Relaxed structures: MgZn5SSe5

In MgZn5SSe5, one Zn atom in 15 (site 1 of 5) was replaced by Li, Ga or Sb. All runs used one cell of 36 atoms, in which the atoms and the lattice relaxed.

MgZn5SSe5 (Cm), relaxed in r2SCAN:
{"group": "Cm", "cell": {"a": 17.454, "b": 4.001, "c": 8.024, "beta": 103.24}, "sites": [["Mg", "2a", 0.0025, 0, 0.0104], ["S", "2a", 0.0862, 0, 0.3008], ["Se", "2a", 0.0859, 0, 0.7859], ["Se", "2a", 0.2459, 0.5, 0.1278], ["Se", "2a", 0.251, 0.5, 0.6203], ["Se", "2a", 0.4111, 0, 0.9585], ["Se", "2a", 0.4189, 0, 0.4552], ["Zn", "2a", 0.0035, 0, 0.4937], ["Zn", "2a", 0.1618, 0.5, 0.336], ["Zn", "2a", 0.1692, 0.5, 0.8301], ["Zn", "2a", 0.3296, 0, 0.1693], ["Zn", "2a", 0.3344, 0, 0.662]]}

MgZn5SSe5 (Cm), relaxed in PBEsol:
{"group": "Cm", "cell": {"a": 17.369, "b": 3.979, "c": 7.984, "beta": 103.23}, "sites": [["Mg", "2a", 0.0028, 0, 0.011], ["S", "2a", 0.0867, 0, 0.3023], ["Se", "2a", 0.0862, 0, 0.7851], ["Se", "2a", 0.2456, 0.5, 0.1279], ["Se", "2a", 0.2512, 0.5, 0.6201], ["Se", "2a", 0.4103, 0, 0.9582], ["Se", "2a", 0.4189, 0, 0.4549], ["Zn", "2a", 0.0035, 0, 0.4934], ["Zn", "2a", 0.1617, 0.5, 0.3363], ["Zn", "2a", 0.1694, 0.5, 0.8299], ["Zn", "2a", 0.3292, 0, 0.1695], ["Zn", "2a", 0.3344, 0, 0.6614]]}

MgZn5SSe5 (Cm), relaxed in HSE06:
{"group": "Cm", "cell": {"a": 17.55, "b": 4.022, "c": 8.066, "beta": 103.23}, "sites": [["Mg", "2a", 0.4974, 0.5, 0.9894], ["S", "2a", 0.4141, 0.5, 0.7002], ["Se", "2a", 0.0812, 0.5, 0.5447], ["Se", "2a", 0.0882, 0.5, 0.0413], ["Se", "2a", 0.2492, 0, 0.3795], ["Se", "2a", 0.2538, 0, 0.8724], ["Se", "2a", 0.4144, 0.5, 0.2136], ["Zn", "2a", 0.1657, 0.5, 0.3375], ["Zn", "2a", 0.1701, 0.5, 0.8311], ["Zn", "2a", 0.3311, 0, 0.1696], ["Zn", "2a", 0.3381, 0, 0.6645], ["Zn", "2a", 0.4966, 0.5, 0.5063]]}

Li substituting for Zn (site 1 of 5) in MgZn5SSe5 (Cm), 1 in 15, relaxed in r2SCAN:
36
Lattice="-1.8404 -3.9916 7.829 8.7319 -5.9693 0.0069 8.7427 5.985 -0.0011" pbc="T T T"
Mg 8.743 -5.995 0.123
Mg 8.757 -1.982 0.077
Mg 8.744 2.018 0.099
Se 4.056 -1.98 0.999
Se 12.8 0.004 1
Se 4.063 1.994 0.996
Zn 5.44 -3.978 1.326
Zn 14.22 -1.993 1.344
Zn 5.482 0.008 1.326
S 9.694 -1.985 2.338
S 9.706 1.993 2.35
S 9.693 -5.961 2.378
Zn 10.948 0.003 2.629
Zn 10.958 -3.967 2.665
Zn 2.211 -1.999 2.659
Se 6.507 0.008 3.528
Se 6.476 -3.976 3.563
Se 15.21 -1.985 3.604
Zn 7.895 -1.959 3.841
Zn 7.902 1.969 3.845
Zn 7.894 -5.975 3.876
Se 11.963 -3.968 4.861
Se 3.225 -1.993 4.85
Se 11.972 0.005 4.857
Zn 4.594 -3.959 5.161
Zn 13.335 -2.008 5.2
Li 4.67 -0.004 5.211
Se 8.77 -1.982 6.146
Se 8.793 -5.973 6.159
Se 0.026 -3.993 6.155
Zn 10.182 -3.967 6.486
Zn 1.452 -2.017 6.482
Zn 10.161 0.008 6.502
Se 5.409 -7.972 7.512
Se 5.414 -3.983 7.464
Se 5.421 0.002 7.548

Li substituting for Zn (site 1 of 5) in MgZn5SSe5 (Cm), 1 in 15, relaxed in PBEsol:
36
Lattice="-1.8297 -3.9647 7.7905 8.6889 -5.9319 0.0073 8.698 5.9451 0.0006" pbc="T T T"
Mg 8.703 -5.96 0.13
Mg 8.716 -1.97 0.083
Mg 8.702 2.007 0.108
Se 4.03 -1.966 0.996
Se 12.731 0.001 0.997
Se 4.037 1.98 0.993
Zn 5.408 -3.953 1.323
Zn 14.142 -1.982 1.346
Zn 5.451 0.008 1.319
S 9.653 -1.974 2.339
S 9.651 -5.924 2.379
S 9.665 1.981 2.352
Zn 10.893 0.002 2.621
Zn 10.904 -3.943 2.657
Zn 2.201 -1.985 2.65
Se 6.446 -3.95 3.544
Se 6.475 0.007 3.508
Se 15.134 -1.975 3.588
Zn 7.858 -1.949 3.82
Zn 7.864 1.957 3.825
Zn 7.854 -5.937 3.856
Se 11.912 -3.955 4.84
Se 3.218 -1.969 4.828
Se 11.915 0.004 4.834
Zn 4.572 -3.932 5.128
Zn 13.269 -1.997 5.173
Li 4.658 -0.003 5.177
Se 8.756 -5.936 6.124
Se 0.031 -3.966 6.119
Se 8.73 -1.97 6.111
Zn 1.449 -2.004 6.449
Zn 10.135 -3.94 6.454
Zn 10.113 0.006 6.47
Se 5.375 -3.956 7.422
Se 5.37 -7.922 7.473
Se 5.374 0.003 7.502

Li substituting for Zn (site 1 of 5) in MgZn5SSe5 (Cm), 1 in 15, relaxed in HSE06:
36
Lattice="-1.8591 -3.9994 7.8581 8.7928 -6.0101 -0.0144 8.7926 6.0098 -0.0036" pbc="T T T"
Mg 8.804 -6.036 0.099
Mg 8.818 -1.999 0.062
Mg 8.797 2.027 0.086
Se 4.087 -1.993 0.997
Se 12.882 -0.005 0.989
Se 4.09 2.002 1.002
Zn 5.483 -4.004 1.315
Zn 14.315 -2.01 1.317
Zn 5.521 0.007 1.325
S 9.753 -2.003 2.325
S 9.756 1.999 2.342
S 9.753 -6.002 2.359
Zn 11.012 -0.001 2.618
Zn 11.028 -3.996 2.65
Zn 2.223 -2.01 2.661
Se 6.538 0.004 3.546
Se 6.516 -4 3.568
Se 15.302 -2.006 3.596
Zn 7.942 -1.968 3.836
Zn 7.941 1.976 3.849
Zn 7.943 -6.011 3.868
Se 12.034 -4 4.865
Se 3.24 -1.999 4.869
Se 12.037 0.001 4.864
Zn 4.621 -3.977 5.177
Zn 13.414 -2.026 5.203
Li 4.69 0.004 5.221
Se 8.841 -6.005 6.17
Se 0.017 -4.005 6.181
Se 8.811 -1.991 6.163
Zn 10.238 -3.982 6.489
Zn 1.452 -2.017 6.504
Zn 10.212 0.007 6.515
Se 5.451 -8.007 7.528
Se 5.454 -3.998 7.492
Se 5.452 0.011 7.568

Ga substituting for Zn (site 1 of 5) in MgZn5SSe5 (Cm), 1 in 15, relaxed in r2SCAN:
36
Lattice="-1.8588 -4.023 7.8322 8.7678 -6.0349 -0.0147 8.7682 6.0355 -0.0139" pbc="T T T"
Mg 8.792 -6.03 0.092
Mg 8.795 -2.009 0.053
Mg 8.785 2.007 0.07
Se 4.085 -2.009 0.997
Se 12.845 0.006 0.989
Se 4.084 2.003 1.003
Zn 5.468 -4.021 1.317
Zn 14.21 -2.009 1.339
Zn 5.483 -0.004 1.278
S 9.74 -2.013 2.314
S 9.737 2.011 2.323
S 9.736 -6.032 2.355
Zn 10.981 -4.015 2.601
Zn 2.209 -2.019 2.605
Zn 10.981 -0.001 2.609
Se 6.589 0 3.484
Se 6.511 -4.025 3.55
Se 15.271 -2.009 3.564
Zn 7.949 -2.03 3.83
Zn 7.945 2.032 3.839
Zn 7.919 -6.036 3.853
Se 11.999 -0.002 4.841
Se 11.965 -3.927 4.854
Se 3.194 -2.105 4.857
Ga 4.607 0.001 5.14
Zn 4.64 -4.061 5.155
Zn 13.408 -1.973 5.18
Se 8.825 -6.035 6.141
Se 8.79 -1.991 6.14
Se 0.019 -4.041 6.164
Zn 10.153 -3.999 6.506
Zn 1.388 -2.036 6.518
Zn 10.185 0.002 6.489
Se 5.433 -8.045 7.511
Se 5.439 -4.025 7.467
Se 5.423 0.005 7.56

Ga substituting for Zn (site 1 of 5) in MgZn5SSe5 (Cm), 1 in 15, relaxed in PBEsol:
36
Lattice="-1.848 -4.0014 7.7906 8.7254 -6.0021 -0.0124 8.726 6.0029 -0.0119" pbc="T T T"
Mg 8.756 -5.997 0.096
Mg 8.756 -1.997 0.06
Mg 8.748 1.995 0.076
Se 4.06 -1.999 0.994
Se 12.778 0.007 0.988
Se 4.059 1.993 0.999
Zn 5.436 -4 1.313
Zn 14.134 -1.997 1.333
Zn 5.447 -0.004 1.278
S 9.698 -2.001 2.317
S 9.696 1.998 2.326
S 9.697 -6 2.355
Zn 10.926 -3.994 2.59
Zn 2.196 -2.008 2.592
Zn 10.927 -0.001 2.601
Se 6.483 -4.003 3.53
Se 15.201 -1.998 3.542
Se 6.546 0 3.477
Zn 7.882 -6.003 3.829
Zn 7.909 -2.02 3.811
Zn 7.904 2.021 3.818
Se 11.915 -3.904 4.829
Se 3.187 -2.095 4.831
Se 11.948 -0.002 4.818
Zn 4.626 -4.041 5.127
Ga 4.579 0.001 5.114
Zn 13.354 -1.96 5.15
Se 8.79 -6.003 6.103
Se 0.03 -4.02 6.123
Se 8.758 -1.98 6.102
Zn 10.108 -3.979 6.473
Zn 1.385 -2.023 6.482
Zn 10.143 0.001 6.456
Se 5.4 -4.003 7.432
Se 5.397 -8.003 7.471
Se 5.388 0.005 7.516

Ga substituting for Zn (site 1 of 5) in MgZn5SSe5 (Cm), 1 in 15, relaxed in HSE06:
36
Lattice="-1.8623 -4.0397 7.8884 8.8122 -6.0596 -0.008 8.8129 6.0606 -0.0073" pbc="T T T"
Mg 8.845 -6.051 0.107
Mg 8.835 -2.015 0.065
Mg 8.84 2.009 0.088
Se 4.108 -2.017 0.998
Se 12.913 0.004 1.001
Se 4.107 2.015 1.005
Zn 5.501 -4.039 1.327
Zn 5.516 -0.002 1.278
Zn 14.292 -2.017 1.369
S 9.781 -2.02 2.332
S 9.784 2.015 2.349
S 9.78 -6.054 2.375
Zn 11.039 -4.031 2.621
Zn 2.223 -2.025 2.617
Zn 11.042 -0.004 2.635
Se 6.609 0 3.509
Se 6.541 -4.04 3.577
Se 15.346 -2.018 3.61
Zn 7.957 -6.059 3.89
Zn 7.985 -2.037 3.866
Zn 7.983 2.037 3.876
Se 12.032 -3.97 4.89
Se 3.215 -2.086 4.886
Se 12.062 -0.003 4.884
Zn 4.662 -4.068 5.196
Zn 13.475 -1.991 5.237
Ga 4.662 0 5.213
Se 8.86 -6.059 6.197
Se 0.02 -4.054 6.211
Se 8.834 -2.005 6.193
Zn 10.236 0.001 6.542
Zn 10.209 -4.021 6.56
Zn 1.398 -2.037 6.564
Se 5.481 -4.038 7.517
Se 5.476 -8.081 7.571
Se 5.479 0.003 7.643

Sb substituting for Zn (site 1 of 5) in MgZn5SSe5 (Cm), 1 in 15, spin-polarized, relaxed in r2SCAN:
36
Lattice="-1.887 -4.0156 7.9315 8.7811 -6.0197 -0.0409 8.7873 6.0288 -0.0386" pbc="T T T"
Mg 8.784 -1.971 0.028
Mg 8.822 -5.924 0.11
Mg 8.825 1.999 0.053
Se 7.362 4.071 0.122
Se 12.819 0.044 0.948
Se 4.064 -1.973 0.96
Se 4.043 2.029 0.992
Zn 5.463 0.039 1.131
Zn 5.45 -3.999 1.307
Zn 14.128 -1.963 1.45
S 9.779 -2.015 2.282
S 9.781 2.036 2.321
S 9.724 -5.969 2.385
Zn 2.182 -1.955 2.565
Zn 10.991 0.01 2.613
Zn 11.025 -3.993 2.683
Se 6.785 0.051 3.197
Se 6.485 -3.98 3.543
Se 15.226 -1.975 3.65
Zn 7.996 -2.016 3.8
Zn 7.97 2.112 3.819
Zn 7.884 -6.001 3.877
Se 11.997 -4.034 4.898
Se 3.036 -2.179 4.877
Se 11.983 -0.031 4.857
Zn 4.605 -4.081 5.142
Zn 13.331 -2.051 5.247
Sb 5.132 -0.527 5.375
Se 8.767 -5.974 6.184
Se -0.054 -4.023 6.22
Se 8.77 -1.971 6.153
Zn 10.184 -3.97 6.498
Zn 10.162 0.019 6.508
Zn 1.277 -1.986 6.617
Se 5.407 -3.985 7.445
Se 5.378 -7.992 7.595

Sb substituting for Zn (site 1 of 5) in MgZn5SSe5 (Cm), 1 in 15, spin-polarized, relaxed in PBEsol:
36
Lattice="-1.8794 -3.9886 7.8884 8.7281 -5.9729 -0.0417 8.7413 5.9922 -0.039" pbc="T T T"
Mg 8.735 -1.945 0.044
Mg 8.779 1.992 0.049
Mg 8.779 -5.868 0.104
Se 7.309 4.056 0.13
Se 12.733 0.055 0.939
Se 4.031 -1.958 0.952
Se 4.006 2.019 0.988
Zn 5.417 0.043 1.122
Zn 5.409 -3.97 1.3
Zn 14.028 -1.939 1.442
S 9.729 -1.999 2.293
S 9.732 2.031 2.316
S 9.665 -5.92 2.381
Zn 2.167 -1.936 2.553
Zn 10.924 0.016 2.603
Zn 10.963 -3.965 2.683
Se 6.745 0.062 3.168
Se 6.442 -3.944 3.52
Se 15.135 -1.949 3.624
Zn 7.83 -5.952 3.85
Zn 7.937 -1.993 3.781
Zn 7.926 2.11 3.79
Se 11.925 -0.03 4.828
Se 11.967 -4.052 4.879
Se 3.021 -2.154 4.851
Zn 4.576 -4.043 5.108
Zn 13.257 -2.043 5.214
Sb 5.134 -0.534 5.354
Se 8.71 -5.921 6.142
Se 8.73 -1.955 6.109
Se -0.046 -3.995 6.17
Zn 10.137 -3.942 6.452
Zn 10.113 0.024 6.465
Zn 1.267 -1.966 6.577
Se 5.356 -3.947 7.402
Se 5.329 -7.926 7.551

Sb substituting for Zn (site 1 of 5) in MgZn5SSe5 (Cm), 1 in 15, spin-polarized, relaxed in HSE06:
36
Lattice="-1.8933 -4.0369 7.9703 8.8241 -6.0532 -0.0387 8.8297 6.0613 -0.0354" pbc="T T T"
Mg 8.829 -1.983 0.034
Mg 8.866 -5.961 0.115
Mg 8.868 2.008 0.063
Se 7.407 4.088 0.104
Se 4.088 -1.986 0.963
Se 12.887 0.043 0.955
Se 4.067 2.041 0.997
Zn 5.494 0.039 1.141
Zn 5.485 -4.021 1.312
Zn 14.21 -1.974 1.45
S 9.821 -2.023 2.291
S 9.824 2.046 2.333
S 9.771 -6.005 2.392
Zn 2.196 -1.969 2.575
Zn 11.049 0.01 2.627
Zn 11.079 -4.013 2.697
Se 6.806 0.046 3.229
Se 6.517 -4.003 3.564
Se 15.304 -1.987 3.667
Zn 8.031 -2.027 3.824
Zn 8.004 2.119 3.845
Zn 7.924 -6.035 3.9
Se 12.052 -4.05 4.926
Se 3.06 -2.188 4.904
Se 12.041 -0.029 4.888
Zn 4.633 -4.105 5.178
Zn 13.399 -2.061 5.276
Sb 5.141 -0.527 5.399
Se 8.807 -6.007 6.221
Se 8.803 -1.98 6.193
Se -0.055 -4.041 6.256
Zn 10.23 -3.989 6.535
Zn 10.207 0.019 6.546
Zn 1.283 -1.994 6.653
Se 5.449 -4.006 7.491
Se 5.422 -8.037 7.634
